Relaxed structures: SrMgH4

Films of SrMgH4 with (010) faces were cut to different thicknesses. Each has the bulk's composition, and bare surfaces. The in-plane lattice was held at the bulk's, and all atoms relaxed.

SrMgH4 (Cmc21), relaxed in HSE06:
{"group": "Cmc2_1", "cell": {"a": 3.948, "b": 13.534, "c": 5.579}, "sites": [["H", "4a", 0, 0.0747, 0.0784], ["H", "4a", 0, 0.2998, 0.7463], ["H", "4a", 0, 0.3347, 0.2684], ["H", "4a", 0, 0.4608, 0.8889], ["Mg", "4a", 0, 0.4157, 0.5455], ["Sr", "4a", 0, 0.1519, 0.4993]]}

The (010) surface of SrMgH4 (Cmc21), 6.6 Å film, relaxed in HSE06:
12
Lattice="5.58 0 0 0 3.9476 0 0 0 18.3503" pbc="T T F"
H 1.162 0 6.541
H 4.16 0 6.862
Sr 5.482 1.974 7.512
Mg 2.552 0 7.784
H 2.427 1.974 8.137
H 0.808 0 8.912
H 3.598 0 9.438
H 5.217 1.974 10.214
Mg 5.342 0 10.566
Sr 2.692 1.974 10.838
H 1.37 0 11.488
H 3.952 0 11.809

The (010) surface of SrMgH4 (Cmc21), 6.6 Å film, relaxed in PBEsol:
12
Lattice="5.5339 0 0 0 3.9361 0 0 0 18.3503" pbc="T T F"
H 1.074 0 6.595
H 4.142 0 6.825
Sr 5.397 1.968 7.595
Mg 2.533 0 7.742
H 2.429 1.968 8.133
H 0.878 0 8.976
H 3.645 0 9.374
H 5.196 1.968 10.217
Mg 5.3 0 10.608
Sr 2.63 1.968 10.756
H 1.375 0 11.525
H 3.841 0 11.756

The (010) surface of SrMgH4 (Cmc21), 6.6 Å film, relaxed in r2SCAN:
12
Lattice="5.5611 0 0 0 3.9567 0 0 0 18.3503" pbc="T T F"
H 1.154 0 6.544
H 4.137 0 6.857
Sr 5.451 1.978 7.51
Mg 2.54 0 7.788
H 2.433 1.978 8.132
H 0.82 0 8.92
H 3.6 0 9.431
H 5.214 1.978 10.218
Mg 5.32 0 10.563
Sr 2.671 1.978 10.84
H 1.356 0 11.493
H 3.935 0 11.806

The (010) surface of SrMgH4 (Cmc21), 13.3 Å film, relaxed in HSE06:
24
Lattice="5.58 0 0 0 3.9476 0 0 0 24.9836" pbc="T T F"
H 1.262 0 6.439
H 4.182 0 6.939
Sr 5.558 1.974 7.333
Mg 2.555 0 7.842
H 2.382 1.974 8.091
H 0.701 0 8.706
H 3.436 0 9.586
H 5.16 1.974 10.092
Mg 5.318 0 10.311
Sr 2.756 1.974 11.117
H 1.277 0 11.408
H 4.173 0 11.83
H 1.383 1.974 13.154
H 4.067 1.974 13.576
Sr 5.546 0 13.867
Mg 2.528 1.974 14.673
H 2.37 0 14.891
H 0.646 1.974 15.397
H 3.491 1.974 16.278
H 5.172 0 16.893
Mg 5.345 1.974 17.142
Sr 2.768 0 17.65
H 1.392 1.974 18.045
H 4.052 1.974 18.545

The (010) surface of SrMgH4 (Cmc21), 13.3 Å film, relaxed in PBEsol:
24
Lattice="5.5339 0 0 0 3.9361 0 0 0 24.9836" pbc="T T F"
H 1.231 0 6.531
H 4.172 0 7.021
Sr 5.507 1.968 7.441
Mg 2.541 0 7.916
H 2.36 1.968 8.198
H 0.696 0 8.755
H 3.402 0 9.662
H 5.118 1.968 10.116
Mg 5.284 0 10.368
Sr 2.732 1.968 11.126
H 1.284 0 11.472
H 4.114 0 11.865
H 1.347 1.968 13.119
H 4.051 1.968 13.512
Sr 5.499 0 13.858
Mg 2.517 1.968 14.616
H 2.351 0 14.868
H 0.635 1.968 15.322
H 3.463 1.968 16.228
H 5.126 0 16.786
Mg 5.308 1.968 17.068
Sr 2.74 0 17.543
H 1.405 1.968 17.962
H 3.998 1.968 18.452

The (010) surface of SrMgH4 (Cmc21), 13.3 Å film, relaxed in r2SCAN:
24
Lattice="5.5611 0 0 0 3.9567 0 0 0 24.9836" pbc="T T F"
H 1.253 0 6.443
H 4.159 0 6.936
Sr 5.525 1.978 7.339
Mg 2.542 0 7.845
H 2.389 1.978 8.092
H 0.707 0 8.716
H 3.438 0 9.578
H 5.163 1.978 10.106
Mg 5.3 0 10.317
Sr 2.735 1.978 11.115
H 1.268 0 11.417
H 4.151 0 11.828
H 1.37 1.978 13.156
H 4.049 1.978 13.567
Sr 5.516 0 13.869
Mg 2.519 1.978 14.666
H 2.383 0 14.877
H 0.657 1.978 15.406
H 3.487 1.978 16.267
H 5.169 0 16.892
Mg 5.322 1.978 17.138
Sr 2.745 0 17.645
H 1.379 1.978 18.048
H 4.034 1.978 18.54

The (010) surface of SrMgH4 (Cmc21), 19.9 Å film, relaxed in HSE06:
36
Lattice="5.58 0 0 0 3.9476 0 0 0 31.6169" pbc="T T F"
H 1.263 0 6.377
H 4.181 0 6.88
Sr 5.558 1.974 7.27
Mg 2.554 0 7.783
H 2.38 1.974 8.029
H 0.698 0 8.642
H 3.43 0 9.528
H 5.155 1.974 10.03
Mg 5.313 0 10.244
Sr 2.756 1.974 11.067
H 1.27 0 11.346
H 4.174 0 11.768
H 1.418 1.974 13.101
H 4.091 1.974 13.577
Sr 0.003 0 13.774
Mg 2.543 1.974 14.663
H 2.358 0 14.806
H 0.628 1.974 15.282
H 3.418 1.974 16.335
H 5.148 0 16.811
Mg 5.333 1.974 16.954
Sr 2.793 0 17.843
H 1.302 1.974 18.04
H 4.208 1.974 18.516
H 1.384 0 19.849
H 4.06 0 20.271
Sr 5.546 1.974 20.55
Mg 2.523 0 21.373
H 2.365 1.974 21.587
H 0.64 0 22.088
H 3.488 0 22.974
H 5.17 1.974 23.587
Mg 5.344 0 23.834
Sr 2.768 1.974 24.347
H 1.391 0 24.737
H 4.053 0 25.24

The (010) surface of SrMgH4 (Cmc21), 19.9 Å film, relaxed in PBEsol:
36
Lattice="5.5339 0 0 0 3.9361 0 0 0 31.6169" pbc="T T F"
H 1.233 0 6.53
H 4.171 0 7.025
Sr 5.508 1.968 7.436
Mg 2.54 0 7.919
H 2.356 1.968 8.199
H 0.692 0 8.75
H 3.394 0 9.668
H 5.113 1.968 10.111
Mg 5.279 0 10.359
Sr 2.735 1.968 11.139
H 1.278 0 11.468
H 4.118 0 11.865
H 1.385 1.968 13.132
H 4.073 1.968 13.578
Sr 0.004 0 13.827
Mg 2.531 1.968 14.676
H 2.336 0 14.856
H 0.613 1.968 15.26
H 3.38 1.968 16.357
H 5.103 0 16.761
Mg 5.298 1.968 16.941
Sr 2.771 0 17.79
H 1.306 1.968 18.039
H 4.152 1.968 18.484
H 1.351 0 19.752
H 4.045 0 20.149
Sr 5.502 1.968 20.478
Mg 2.512 0 21.258
H 2.346 1.968 21.506
H 0.627 0 21.949
H 3.459 0 22.867
H 5.123 1.968 23.418
Mg 5.307 0 23.698
Sr 2.741 1.968 24.181
H 1.404 0 24.592
H 4 0 25.087

The (010) surface of SrMgH4 (Cmc21), 19.9 Å film, relaxed in r2SCAN:
36
Lattice="5.5611 0 0 0 3.9567 0 0 0 31.6169" pbc="T T F"
H 1.255 0 6.389
H 4.158 0 6.886
Sr 5.526 1.978 7.282
Mg 2.541 0 7.794
H 2.388 1.978 8.038
H 0.704 0 8.66
H 3.433 0 9.527
H 5.16 1.978 10.051
Mg 5.295 0 10.258
Sr 2.736 1.978 11.071
H 1.261 0 11.362
H 4.151 0 11.773
H 1.401 1.978 13.108
H 4.069 1.978 13.569
Sr 5.55 0 13.784
Mg 2.53 1.978 14.659
H 2.369 0 14.801
H 0.635 1.978 15.296
H 3.416 1.978 16.321
H 5.15 0 16.816
Mg 5.31 1.978 16.958
Sr 2.769 0 17.833
H 1.288 1.978 18.048
H 4.182 1.978 18.509
H 1.371 0 19.844
H 4.042 0 20.255
Sr 5.516 1.978 20.546
Mg 2.515 0 21.359
H 2.38 1.978 21.566
H 0.653 0 22.09
H 3.485 0 22.957
H 5.168 1.978 23.579
Mg 5.322 0 23.823
Sr 2.746 1.978 24.335
H 1.378 0 24.731
H 4.036 0 25.228
